Relaxed structures: MgLaSn

In MgLaSn, every La atom was replaced by Ce or Nd. Each began in the structure of MgLaSn, and the atoms and the lattice relaxed within its symmetry.

MgLaSn (I4/mmm), relaxed in PBEsol (our DFT code):
{"group": "I4/mmm", "cell": {"a": 4.529, "c": 16.335}, "sites": [["La", "4e", 0, 0, 0.1656], ["Mg", "4c", 0, 0.5, 0], ["Sn", "4e", 0, 0, 0.3697]]}

MgLaSn (I4/mmm), relaxed in HSE06 (our DFT code):
{"group": "I4/mmm", "cell": {"a": 4.575, "c": 16.512}, "sites": [["La", "4e", 0, 0, 0.1645], ["Mg", "4c", 0, 0.5, 0], ["Sn", "4e", 0, 0, 0.37]]}

MgCeSn (I4/mmm), spin-polarized, relaxed in WC (GPAW):
{"group": "I4/mmm", "cell": {"a": 4.434, "c": 16.098}, "sites": [["Ce", "4e", 0, 0, 0.1676], ["Mg", "4c", 0, 0.5, 0], ["Sn", "4e", 0, 0, 0.3672]]}

MgCeSn (I4/mmm), spin-polarized, relaxed in r2SCAN (VASP):
{"group": "I4/mmm", "cell": {"a": 4.48, "c": 16.402}, "sites": [["Ce", "4e", 0, 0, 0.1689], ["Mg", "4c", 0, 0.5, 0], ["Sn", "4e", 0, 0, 0.3707]]}

MgCeSn (I4/mmm), spin-polarized, relaxed in HSE06 (our DFT code) (doubtful):
{"group": "I4/mmm", "cell": {"a": 4.533, "c": 16.403}, "sites": [["Ce", "4e", 0, 0, 0.1653], ["Mg", "4c", 0, 0.5, 0], ["Sn", "4e", 0, 0, 0.3696]]}
